Crystal record: Li4CuCoO4 (P2/m)

Li4CuCoO4 was built from Li4CuMnO4 (P2/m; itself made from Li2MnO2 by substitution) by replacing Mn by Co.

We optimised the atoms and lattice with plane-wave PBE in VASP, keeping the symmetry. We then ran r2SCAN+rVV10 (VASP) and revPBE (GPAW) on the result. For comparison we relaxed it with the machine-learned potential MACE-MPA-0.

Computing times, on virtual CPUs of a shared server
Method | k-points | One run
PBE (VASP) | 6×11×5 | not given
revPBE (GPAW) | 6×11×5 | 7.4 min on 6 CPUs
r2SCAN+rVV10 (VASP) | 6×11×5 | not given
HSE03 (VASP) | 3×6×3 | not given
MACE-MPA-0 | n/a | under 1 s on 1 CPU
One run is the wall time to compute the 10-atom cell from scratch, at fixed geometry with those k-points, plus any analysis of its bands, orbitals and charges, which differs between methods.

The spins were started parallel, and another order may lie lower.

{"space_group": "P2/m (No. 10)", "abc_angstrom": [5.285, 2.812, 6.674], "angles": [90, 105.61, 90], "sites": [["Li", "2n", 0.3481, 0.5, 0.3306], ["Li", "2m", 0.6471, 0, 0.1795], ["O", "2m", 0.2449, 0, 0.0916], ["O", "2n", 0.2707, 0.5, 0.6019], ["Co", "1b", 0, 0.5, 0], ["Cu", "1c", 0, 0, 0.5]]}

Li has 4 O at 1.94 to 2.09 Å; Co has 4 O at 1.90 Å; Cu has 4 O at 1.99 Å.

Property | Method and value
Formation energy (eV/atom) | PBE gives −1.402
Spin moment per atom (μB) | PBE gives 0.20, r2SCAN+rVV10 gives 0.33, revPBE gives 0.11
Volume per atom (Å³) | PBE gives 9.55, MACE-MPA-0 gives 9.74
Bulk modulus (GPa) | MACE-MPA-0 gives 82

It has no band gap in PBE.

At 0 K, MACE-MPA-0 finds no imaginary vibration in a supercell of 40 atoms.